Relaxed structures: Fe3Ge

The amount of Re in Fe3Ge was varied, by putting it in place of one Fe atom in cells of 32, 16 and 8 atoms. In each cell the atoms and the lattice relaxed.

Fe3Ge (Pm-3m), spin-polarized, relaxed in HISS (doubtful):
{"group": "Pm-3m", "cell": {"a": 3.71}, "sites": [["Fe", "3c", 0, 0.5, 0.5], ["Ge", "1a", 0, 0, 0]]}

Re substituting for Fe in Fe3Ge (Pm-3m), 4.17% Re, spin-polarized, relaxed in PBEsol:
{"group": "P4/mmm", "cell": {"a": 7.19, "c": 7.252}, "sites": [["Fe", "1b", 0, 0, 0.5], ["Fe", "1c", 0.5, 0.5, 0], ["Fe", "1d", 0.5, 0.5, 0.5], ["Fe", "2e", 0, 0.5, 0.5], ["Fe", "2f", 0, 0.5, 0], ["Fe", "8s", 0, 0.2541, 0.2548], ["Fe", "8t", 0.2507, 0.5, 0.2505], ["Ge", "4j", 0.2527, 0.2527, 0], ["Ge", "4k", 0.2513, 0.2513, 0.5], ["Re", "1a", 0, 0, 0]]}

Re substituting for Fe in Fe3Ge (Pm-3m), 4.17% Re, spin-polarized, relaxed in r2SCAN:
{"group": "P4/mmm", "cell": {"a": 7.34, "c": 7.356}, "sites": [["Fe", "1b", 0, 0, 0.5], ["Fe", "1c", 0.5, 0.5, 0], ["Fe", "1d", 0.5, 0.5, 0.5], ["Fe", "2e", 0, 0.5, 0.5], ["Fe", "2f", 0, 0.5, 0], ["Fe", "8s", 0, 0.2532, 0.2552], ["Fe", "8t", 0.251, 0.5, 0.2492], ["Ge", "4j", 0.2503, 0.2503, 0], ["Ge", "4k", 0.252, 0.252, 0.5], ["Re", "1a", 0, 0, 0]]}

Re substituting for Fe in Fe3Ge (Pm-3m), 4.17% Re, spin-polarized, relaxed in HISS (doubtful):
{"group": "P4/mmm", "cell": {"a": 7.289, "c": 7.857}, "sites": [["Fe", "1b", 0, 0, 0.5], ["Fe", "1c", 0.5, 0.5, 0], ["Fe", "1d", 0.5, 0.5, 0.5], ["Fe", "2e", 0, 0.5, 0.5], ["Fe", "2f", 0, 0.5, 0], ["Fe", "8s", 0, 0.2535, 0.2547], ["Fe", "8t", 0.2532, 0.5, 0.2488], ["Ge", "4j", 0.2477, 0.2477, 0], ["Ge", "4k", 0.252, 0.252, 0.5], ["Re", "1a", 0, 0, 0]]}

Re substituting for Fe in Fe3Ge (Pm-3m), 4.17% Re, spin-polarized, relaxed in HSE06 (doubtful):
{"group": "P4/mmm", "cell": {"a": 7.452, "c": 7.422}, "sites": [["Fe", "1b", 0, 0, 0.5], ["Fe", "1c", 0.5, 0.5, 0], ["Fe", "1d", 0.5, 0.5, 0.5], ["Fe", "2e", 0, 0.5, 0.5], ["Fe", "2f", 0, 0.5, 0], ["Fe", "8s", 0, 0.2524, 0.2571], ["Fe", "8t", 0.251, 0.5, 0.2468], ["Ge", "4j", 0.2469, 0.2469, 0], ["Ge", "4k", 0.2533, 0.2533, 0.5], ["Re", "1a", 0, 0, 0]]}

Re substituting for Fe in Fe3Ge (Pm-3m), 8.33% Re, spin-polarized, relaxed in PBEsol:
{"group": "I4/mmm", "cell": {"a": 7.216, "c": 7.286}, "sites": [["Fe", "2b", 0, 0, 0.5], ["Fe", "4c", 0, 0.5, 0], ["Fe", "16n", 0, 0.2534, 0.2539], ["Ge", "8h", 0.2481, 0.2481, 0.5], ["Re", "2a", 0, 0, 0]]}

Re substituting for Fe in Fe3Ge (Pm-3m), 8.33% Re, spin-polarized, relaxed in r2SCAN:
{"group": "I4/mmm", "cell": {"a": 7.364, "c": 7.402}, "sites": [["Fe", "2b", 0, 0, 0.5], ["Fe", "4c", 0, 0.5, 0], ["Fe", "16n", 0, 0.2521, 0.2563], ["Ge", "8h", 0.248, 0.248, 0], ["Re", "2a", 0, 0, 0]]}

Re substituting for Fe in Fe3Ge (Pm-3m), 8.33% Re, spin-polarized, relaxed in HISS (doubtful):
{"group": "I4/mmm", "cell": {"a": 7.34, "c": 7.773}, "sites": [["Fe", "2b", 0, 0, 0.5], ["Fe", "4c", 0, 0.5, 0], ["Fe", "16n", 0, 0.2497, 0.2596], ["Ge", "8h", 0.2438, 0.2438, 0], ["Re", "2a", 0, 0, 0]]}

Re substituting for Fe in Fe3Ge (Pm-3m), 8.33% Re, spin-polarized, relaxed in HSE06 (doubtful):
{"group": "I4/mmm", "cell": {"a": 7.462, "c": 7.444}, "sites": [["Fe", "2b", 0, 0, 0.5], ["Fe", "4c", 0, 0.5, 0], ["Fe", "16n", 0, 0.2506, 0.26], ["Ge", "8h", 0.2438, 0.2438, 0], ["Re", "2a", 0, 0, 0]]}

Re substituting for Fe in Fe3Ge (Pm-3m), 16.7% Re, spin-polarized, relaxed in PBEsol:
{"group": "I4/mmm", "cell": {"a": 5.121, "c": 7.53}, "sites": [["Fe", "2a", 0, 0, 0], ["Fe", "8f", 0.25, 0.25, 0.25], ["Ge", "4c", 0, 0.5, 0], ["Re", "2b", 0, 0, 0.5]]}

Re substituting for Fe in Fe3Ge (Pm-3m), 16.7% Re, spin-polarized, relaxed in r2SCAN:
{"group": "I4/mmm", "cell": {"a": 5.194, "c": 7.603}, "sites": [["Fe", "2a", 0, 0, 0], ["Fe", "8f", 0.25, 0.25, 0.25], ["Ge", "4c", 0, 0.5, 0], ["Re", "2b", 0, 0, 0.5]]}

Re substituting for Fe in Fe3Ge (Pm-3m), 16.7% Re, spin-polarized, relaxed in HISS:
{"group": "I4/mmm", "cell": {"a": 5.131, "c": 8.041}, "sites": [["Fe", "2a", 0, 0, 0], ["Fe", "8f", 0.25, 0.25, 0.25], ["Ge", "4c", 0, 0.5, 0], ["Re", "2b", 0, 0, 0.5]]}

Re substituting for Fe in Fe3Ge (Pm-3m), 16.7% Re, spin-polarized, relaxed in HSE06:
{"group": "I4/mmm", "cell": {"a": 5.168, "c": 7.917}, "sites": [["Fe", "2a", 0, 0, 0], ["Fe", "8f", 0.25, 0.25, 0.25], ["Ge", "4c", 0, 0.5, 0], ["Re", "2b", 0, 0, 0.5]]}
